Relaxed structures: NaSr2LaS4

In NaSr2LaS4, every S atom was replaced by Se or Te. Each began in the structure of NaSr2LaS4, and the atoms and the lattice relaxed within its symmetry.

NaSr2LaS4 (P2/m), relaxed in LDA (VASP):
{"group": "P2/m", "cell": {"a": 7.072, "b": 4.162, "c": 7.135, "beta": 108.97}, "sites": [["La", "1e", 0.5, 0.5, 0], ["Na", "1a", 0, 0, 0], ["S", "2m", 0.2561, 0, 0.7594], ["S", "2n", 0.2572, 0.5, 0.2463], ["Sr", "1f", 0, 0.5, 0.5], ["Sr", "1g", 0.5, 0, 0.5]]}

NaSr2LaS4 (P2/m), relaxed in MS0 (VASP):
{"group": "P2/m", "cell": {"a": 7.238, "b": 4.248, "c": 7.275, "beta": 108.64}, "sites": [["La", "1e", 0.5, 0.5, 0], ["Na", "1a", 0, 0, 0], ["S", "2m", 0.2568, 0, 0.7609], ["S", "2n", 0.2588, 0.5, 0.2458], ["Sr", "1f", 0, 0.5, 0.5], ["Sr", "1g", 0.5, 0, 0.5]]}

NaSr2LaS4 (P2/m), relaxed in PBEsol+D3 (SIESTA):
{"group": "P2/m", "cell": {"a": 7.124, "b": 4.185, "c": 7.162, "beta": 108.91}, "sites": [["La", "1e", 0.5, 0.5, 0], ["Na", "1a", 0, 0, 0], ["S", "2m", 0.2556, 0, 0.7588], ["S", "2n", 0.2573, 0.5, 0.2465], ["Sr", "1f", 0, 0.5, 0.5], ["Sr", "1g", 0.5, 0, 0.5]]}

NaSr2LaSe4 (P2/m), relaxed in PBEsol (our DFT code):
{"group": "P2/m", "cell": {"a": 7.434, "b": 4.354, "c": 7.464, "beta": 108.92}, "sites": [["La", "1e", 0.5, 0.5, 0], ["Na", "1a", 0, 0, 0], ["Se", "2m", 0.2561, 0, 0.7597], ["Se", "2n", 0.2567, 0.5, 0.2456], ["Sr", "1f", 0, 0.5, 0.5], ["Sr", "1g", 0.5, 0, 0.5]]}

NaSr2LaSe4 (P2/m), relaxed in LDA (VASP):
{"group": "P2/m", "cell": {"a": 7.35, "b": 4.312, "c": 7.398, "beta": 109.03}, "sites": [["La", "1e", 0.5, 0.5, 0], ["Na", "1a", 0, 0, 0], ["Se", "2m", 0.2548, 0, 0.7593], ["Se", "2n", 0.2548, 0.5, 0.2448], ["Sr", "1f", 0, 0.5, 0.5], ["Sr", "1g", 0.5, 0, 0.5]]}

NaSr2LaSe4 (P2/m), relaxed in MS0 (VASP):
{"group": "P2/m", "cell": {"a": 7.527, "b": 4.407, "c": 7.55, "beta": 108.8}, "sites": [["La", "1e", 0.5, 0.5, 0], ["Na", "1a", 0, 0, 0], ["Se", "2m", 0.2558, 0, 0.7609], ["Se", "2n", 0.2565, 0.5, 0.2442], ["Sr", "1f", 0, 0.5, 0.5], ["Sr", "1g", 0.5, 0, 0.5]]}

NaSr2LaSe4 (P2/m), relaxed in PBEsol+D3 (SIESTA):
{"group": "P2/m", "cell": {"a": 7.38, "b": 4.332, "c": 7.415, "beta": 109.02}, "sites": [["La", "1e", 0.5, 0.5, 0], ["Na", "1a", 0, 0, 0], ["Se", "2m", 0.2537, 0, 0.7587], ["Se", "2n", 0.2543, 0.5, 0.2448], ["Sr", "1f", 0, 0.5, 0.5], ["Sr", "1g", 0.5, 0, 0.5]]}

NaSr2LaTe4 (P2/m), relaxed in PBEsol (our DFT code):
{"group": "P2/m", "cell": {"a": 7.949, "b": 4.632, "c": 7.951, "beta": 109.01}, "sites": [["La", "1e", 0.5, 0.5, 0], ["Na", "1a", 0, 0, 0], ["Sr", "1f", 0, 0.5, 0.5], ["Sr", "1g", 0.5, 0, 0.5], ["Te", "2m", 0.2546, 0, 0.7597], ["Te", "2n", 0.2534, 0.5, 0.2436]]}

NaSr2LaTe4 (P2/m), relaxed in r2SCAN (our DFT code):
{"group": "P2/m", "cell": {"a": 8.061, "b": 4.699, "c": 8.062, "beta": 108.89}, "sites": [["La", "1e", 0.5, 0.5, 0], ["Na", "1a", 0, 0, 0], ["Sr", "1f", 0, 0.5, 0.5], ["Sr", "1g", 0.5, 0, 0.5], ["Te", "2m", 0.2543, 0, 0.7597], ["Te", "2n", 0.254, 0.5, 0.2441]]}

NaSr2LaTe4 (P2/m), relaxed in LDA (VASP):
{"group": "P2/m", "cell": {"a": 7.861, "b": 4.586, "c": 7.879, "beta": 109.11}, "sites": [["La", "1e", 0.5, 0.5, 0], ["Na", "1a", 0, 0, 0], ["Sr", "1f", 0, 0.5, 0.5], ["Sr", "1g", 0.5, 0, 0.5], ["Te", "2m", 0.2534, 0, 0.7592], ["Te", "2n", 0.2517, 0.5, 0.243]]}

NaSr2LaTe4 (P2/m), relaxed in MS0 (VASP):
{"group": "P2/m", "cell": {"a": 8.061, "b": 4.717, "c": 8.064, "beta": 108.96}, "sites": [["La", "1f", 0, 0.5, 0.5], ["Na", "1a", 0, 0, 0], ["Sr", "1e", 0.5, 0.5, 0], ["Sr", "1g", 0.5, 0, 0.5], ["Te", "2m", 0.2387, 0, 0.745], ["Te", "2n", 0.2426, 0.5, 0.254]]}

NaSr2LaTe4 (P2/m), relaxed in PBEsol+D3 (SIESTA):
{"group": "P2/m", "cell": {"a": 7.856, "b": 4.602, "c": 7.888, "beta": 109.16}, "sites": [["La", "1e", 0.5, 0.5, 0], ["Na", "1a", 0, 0, 0], ["Sr", "1f", 0, 0.5, 0.5], ["Sr", "1g", 0.5, 0, 0.5], ["Te", "2m", 0.2517, 0, 0.7584], ["Te", "2n", 0.2506, 0.5, 0.2429]]}

NaSr2LaSe4 (P2/m), held on the lattice of NaSr2LaS4, relaxed in HSE06 (our DFT code):
{"group": "P2/m", "cell": {"a": 7.224, "b": 4.242, "c": 7.26, "beta": 108.69}, "sites": [["La", "1e", 0.5, 0.5, 0], ["Na", "1a", 0, 0, 0], ["Se", "2m", 0.2505, 0, 0.7593], ["Se", "2n", 0.2493, 0.5, 0.2429], ["Sr", "1f", 0, 0.5, 0.5], ["Sr", "1g", 0.5, 0, 0.5]]}

NaSr2LaSe4 (P2/m), held on the lattice of NaSr2LaS4, relaxed in PBEsol (our DFT code):
{"group": "P2/m", "cell": {"a": 7.149, "b": 4.201, "c": 7.195, "beta": 108.85}, "sites": [["La", "1e", 0.5, 0.5, 0], ["Na", "1a", 0, 0, 0], ["Se", "2m", 0.2502, 0, 0.7588], ["Se", "2n", 0.2487, 0.5, 0.2425], ["Sr", "1f", 0, 0.5, 0.5], ["Sr", "1g", 0.5, 0, 0.5]]}

NaSr2LaSe4 (P2/m), held on the lattice of NaSr2LaS4, relaxed in r2SCAN (our DFT code):
{"group": "P2/m", "cell": {"a": 7.23, "b": 4.249, "c": 7.273, "beta": 108.75}, "sites": [["La", "1e", 0.5, 0.5, 0], ["Na", "1a", 0, 0, 0], ["Se", "2m", 0.2499, 0, 0.759], ["Se", "2n", 0.2489, 0.5, 0.2425], ["Sr", "1f", 0, 0.5, 0.5], ["Sr", "1g", 0.5, 0, 0.5]]}

NaSr2LaSe4 (P2/m), held on the lattice of NaSr2LaS4, relaxed in LDA (VASP):
{"group": "P2/m", "cell": {"a": 7.072, "b": 4.163, "c": 7.135, "beta": 108.97}, "sites": [["La", "1e", 0.5, 0.5, 0], ["Na", "1a", 0, 0, 0], ["Se", "2m", 0.249, 0, 0.7587], ["Se", "2n", 0.247, 0.5, 0.2415], ["Sr", "1f", 0, 0.5, 0.5], ["Sr", "1g", 0.5, 0, 0.5]]}

NaSr2LaSe4 (P2/m), held on the lattice of NaSr2LaS4, relaxed in MS0 (VASP):
{"group": "P2/m", "cell": {"a": 7.238, "b": 4.248, "c": 7.276, "beta": 108.64}, "sites": [["La", "1e", 0.5, 0.5, 0], ["Na", "1a", 0, 0, 0], ["Se", "2m", 0.2505, 0, 0.7606], ["Se", "2n", 0.2488, 0.5, 0.2412], ["Sr", "1f", 0, 0.5, 0.5], ["Sr", "1g", 0.5, 0, 0.5]]}

NaSr2LaSe4 (P2/m), held on the lattice of NaSr2LaS4, relaxed in PBEsol+D3 (SIESTA):
{"group": "P2/m", "cell": {"a": 7.124, "b": 4.185, "c": 7.163, "beta": 108.91}, "sites": [["La", "1e", 0.5, 0.5, 0], ["Na", "1a", 0, 0, 0], ["Se", "2m", 0.2485, 0, 0.7579], ["Se", "2n", 0.247, 0.5, 0.2418], ["Sr", "1f", 0, 0.5, 0.5], ["Sr", "1g", 0.5, 0, 0.5]]}
